Relaxed structures: Pb4SnTe5

Films of Pb4SnTe5 with (11-20) faces were cut to different thicknesses. Each has the bulk's composition, and bare surfaces. Indices refer to the conventional cell of the ordered crystal (R-3m). On the cubic axes of the simpler crystal in which Sn and Pb aren't told apart, (11-20) is of the type {110}. The in-plane lattice was held at the bulk's, and all atoms relaxed.

The (11-20) surface of Pb4SnTe5 (R-3m), 4.5 Å film, relaxed in r2SCAN (VASP):
20
Lattice="18.9743 -0.0004 0 -1.1138 7.8848 0 0 0 15.2665" pbc="T T F"
Te 9.487 0 6.432
Te 1.578 1.513 6.545
Te 12.884 3.205 6.455
Te 4.977 4.68 6.455
Te 16.283 6.371 6.545
Pb 15.112 0.822 6.799
Sn -0.557 3.942 6.751
Pb 2.748 7.062 6.799
Pb 7.239 2.344 6.862
Pb 10.622 5.54 6.862
Pb 11.179 1.598 8.405
Pb 6.682 6.287 8.405
Sn 0 0 8.515
Pb 3.305 3.12 8.468
Pb 14.555 4.765 8.468
Te 16.84 2.429 8.722
Te 1.021 5.456 8.722
Te 5.534 0.737 8.811
Te 8.93 3.942 8.834
Te 12.327 7.147 8.811

The (11-20) surface of Pb4SnTe5 (R-3m), 4.5 Å film, relaxed in PBEsol (VASP):
20
Lattice="18.7109 -0.0001 0 -1.0982 7.7745 0 0 0 15.2665" pbc="T T F"
Te 9.355 0 6.365
Te 12.702 3.164 6.383
Te 4.911 4.61 6.383
Te 1.555 1.489 6.471
Te 16.058 6.286 6.471
Sn -0.549 3.887 6.81
Pb 14.899 0.815 6.87
Pb 7.139 2.308 6.926
Pb 10.474 5.466 6.926
Pb 2.713 6.959 6.87
Pb 11.023 1.579 8.34
Pb 6.59 6.196 8.34
Pb 3.262 3.072 8.397
Pb 14.35 4.703 8.397
Sn 0 0 8.456
Te 16.607 2.398 8.796
Te 1.005 5.376 8.796
Te 5.46 0.723 8.884
Te 8.806 3.887 8.901
Te 12.153 7.051 8.884

The (11-20) surface of Pb4SnTe5 (R-3m), 6.8 Å film, relaxed in r2SCAN (VASP):
30
Lattice="18.9743 -0.0004 0 -1.1138 7.8848 0 0 0 17.5331" pbc="T T F"
Te 9.487 0 6.535
Te 12.909 3.15 6.501
Te 4.952 4.734 6.501
Pb 14.974 0.965 6.598
Te 1.501 1.594 6.563
Pb 7.339 2.225 6.644
Pb 10.522 5.66 6.644
Te 16.36 6.29 6.563
Pb 2.886 6.919 6.598
Sn -0.557 3.942 6.66
Sn 0 0 8.767
Te 5.572 0.782 8.767
Pb 11.287 1.657 8.767
Te 16.782 2.366 8.767
Pb 3.152 3.058 8.767
Te 8.93 3.942 8.767
Pb 14.708 4.826 8.767
Te 1.078 5.518 8.767
Pb 6.574 6.228 8.767
Te 12.288 7.102 8.767
Pb 14.974 0.965 10.935
Pb 7.339 2.225 10.889
Sn -0.557 3.942 10.873
Pb 10.522 5.66 10.889
Pb 2.886 6.919 10.935
Te 9.487 0 10.998
Te 1.501 1.594 10.97
Te 12.909 3.15 11.032
Te 4.952 4.734 11.032
Te 16.36 6.29 10.97

The (11-20) surface of Pb4SnTe5 (R-3m), 6.8 Å film, relaxed in PBEsol (VASP):
30
Lattice="18.7109 -0.0001 0 -1.0982 7.7745 0 0 0 17.5331" pbc="T T F"
Te 12.718 3.117 6.547
Te 4.894 4.658 6.547
Te 9.355 0 6.565
Pb 14.858 0.835 6.629
Te 1.522 1.537 6.599
Te 16.091 6.237 6.599
Pb 2.755 6.939 6.629
Pb 7.162 2.288 6.653
Sn -0.549 3.887 6.694
Pb 10.451 5.486 6.653
Sn 0 0 8.767
Te 5.471 0.772 8.767
Pb 11.056 1.576 8.767
Te 16.562 2.321 8.767
Pb 3.215 3.092 8.767
Te 8.806 3.887 8.767
Pb 14.397 4.683 8.767
Te 1.051 5.453 8.767
Pb 6.557 6.198 8.767
Te 12.142 7.003 8.767
Sn -0.549 3.887 10.839
Pb 14.858 0.835 10.904
Te 1.522 1.537 10.934
Pb 7.162 2.288 10.88
Pb 10.451 5.486 10.88
Te 16.091 6.237 10.934
Pb 2.755 6.939 10.904
Te 9.355 0 10.968
Te 12.718 3.117 10.986
Te 4.894 4.658 10.986

The (11-20) surface of Pb4SnTe5 (R-3m), 9.1 Å film, relaxed in r2SCAN (VASP):
40
Lattice="18.9743 -0.0004 0 -1.1138 7.8848 0 0 0 19.7996" pbc="T T F"
Te 9.487 0 6.307
Te 12.869 3.179 6.313
Te 4.991 4.705 6.313
Te 1.587 1.545 6.375
Te 16.274 6.34 6.375
Pb 15.112 0.802 6.673
Pb 7.243 2.36 6.709
Sn -0.557 3.942 6.715
Pb 10.617 5.524 6.709
Pb 2.749 7.082 6.673
Sn 0 0 8.342
Pb 11.177 1.585 8.329
Pb 6.683 6.299 8.329
Pb 3.311 3.152 8.362
Pb 14.549 4.733 8.362
Te 5.546 0.768 8.7
Te 16.811 2.381 8.67
Te 8.93 3.942 8.718
Te 1.049 5.504 8.67
Te 12.315 7.117 8.7
Te 9.487 0 11.082
Te 1.606 1.561 11.13
Te 12.871 3.174 11.1
Te 4.989 4.71 11.1
Te 16.254 6.323 11.13
Pb 15.106 0.79 11.438
Pb 2.755 7.094 11.438
Pb 7.24 2.357 11.47
Sn -0.557 3.942 11.457
Pb 10.62 5.527 11.47
Sn 0 0 13.084
Pb 11.174 1.582 13.091
Pb 3.306 3.14 13.126
Pb 14.555 4.745 13.126
Pb 6.686 6.302 13.091
Te 16.831 2.397 13.425
Te 1.03 5.487 13.425
Te 5.548 0.763 13.487
Te 8.93 3.942 13.493
Te 12.313 7.122 13.487

The (11-20) surface of Pb4SnTe5 (R-3m), 9.1 Å film, relaxed in PBEsol (VASP):
40
Lattice="18.7109 -0.0001 0 -1.0982 7.7745 0 0 0 19.7996" pbc="T T F"
Te 9.355 0 6.336
Te 12.689 3.128 6.335
Te 4.924 4.647 6.335
Te 1.558 1.526 6.41
Te 16.054 6.248 6.41
Pb 14.905 0.789 6.799
Pb 7.145 2.33 6.818
Sn -0.549 3.887 6.842
Pb 10.468 5.444 6.818
Pb 2.708 6.985 6.799
Sn 0 0 8.406
Pb 11.022 1.563 8.365
Pb 3.269 3.111 8.392
Pb 14.343 4.663 8.392
Pb 6.59 6.211 8.365
Te 5.473 0.763 8.823
Te 16.579 2.344 8.815
Te 8.806 3.887 8.84
Te 1.034 5.43 8.815
Te 12.139 7.011 8.823
Te 9.355 0 10.959
Te 1.583 1.543 10.984
Te 12.689 3.124 10.977
Te 4.924 4.651 10.977
Te 16.03 6.232 10.984
Pb 14.893 0.776 11.408
Pb 7.139 2.324 11.435
Sn -0.549 3.887 11.394
Pb 10.473 5.45 11.435
Pb 2.72 6.999 11.408
Sn 0 0 12.958
Pb 11.017 1.557 12.981
Pb 3.257 3.098 13
Pb 14.355 4.677 13
Pb 6.596 6.218 12.981
Te 16.603 2.361 13.389
Te 1.009 5.414 13.389
Te 5.473 0.759 13.464
Te 8.806 3.887 13.464
Te 12.139 7.015 13.464
